Trigonal GeHfO3 from first principles

This crystal was derived from PbHfO3 (R3m) by replacing Pb by Ge.

How was it computed?
r2SCAN: meta-GGA DFT (VASP), gave the structure
HSE06: hybrid DFT (VASP), at the r2SCAN geometry

Computing times, on virtual CPUs of a shared Intel Xeon server
Method | k-points | One run
r2SCAN (VASP) | 6×6×6 | 71 s on 1 CPU
v2-sregTM (VASP) | 6×6×6 | 53 s on 1 CPU
LAK (VASP) | 6×6×6 | 1.8 min on 1 CPU
HSE06 (VASP) | 3×3×3 | 2.3 min on 1 CPU
M05 (VASP) | 3×3×3 | 2.9 min on 1 CPU
One run is the wall time to compute the 5-atom cell from scratch, at fixed geometry with those k-points, plus any analysis of its bands, orbitals and charges, which differs between methods.

A mobility here is the drift mobility that phonons alone allow, with no impurities, defects or alloy disorder; a Hall mobility can be 0.6 to 2 times that. It is from the Boltzmann equation at the r2SCAN geometry, with bands fitted to a separate HSE06 run and spin–orbit coupling added. The phonons and couplings are PBEsol's, as the program for them takes no meta-GGA. The phonons are adjusted to match the speeds of sound and zone-centre vibrations of r2SCAN (VASP), and PBEsol's permittivity is lowered by a rule tuned to measured ones. In tests with r2SCAN the mobility was 0.7 to 1.2 times the highest measured one for the purest crystals (Si, Ge, GaAs and InP). Across 33 crystals this ratio was typically 1.3, as it was with PBEsol, and between 0.8 and 5 in four cases out of five. A change of under about 10% can be numerical.

Where are the atoms?
The crystal is trigonal (R3m). Its primitive cell in extended XYZ format, in Å:
5
Lattice="2.8812 1.6635 2.4196 -2.8812 1.6635 2.4196 0 -3.327 2.4196" pbc="T T T"
O -1.58 0.912 4.126
O 0 -1.825 4.126
O 1.58 0.912 4.126
Hf 0 0 3.294
Ge 0 0 0.421

What is known of its stability?
At 0 K, r2SCAN finds no imaginary vibration at the zone centre.

What does the calculation predict?
Property | r2SCAN | HSE06
Band gap (eV) | 4.03 | 4.74
Formation energy (eV/atom) | −2.737 | n/a
Volume per atom (Å³) | 13.92 | n/a
Electron mobility at 300 K (mean over directions), in cm²/(V s) | 51.4 | n/a

In r2SCAN the gap is nearly direct; the valence edge is mainly O p and Ge s.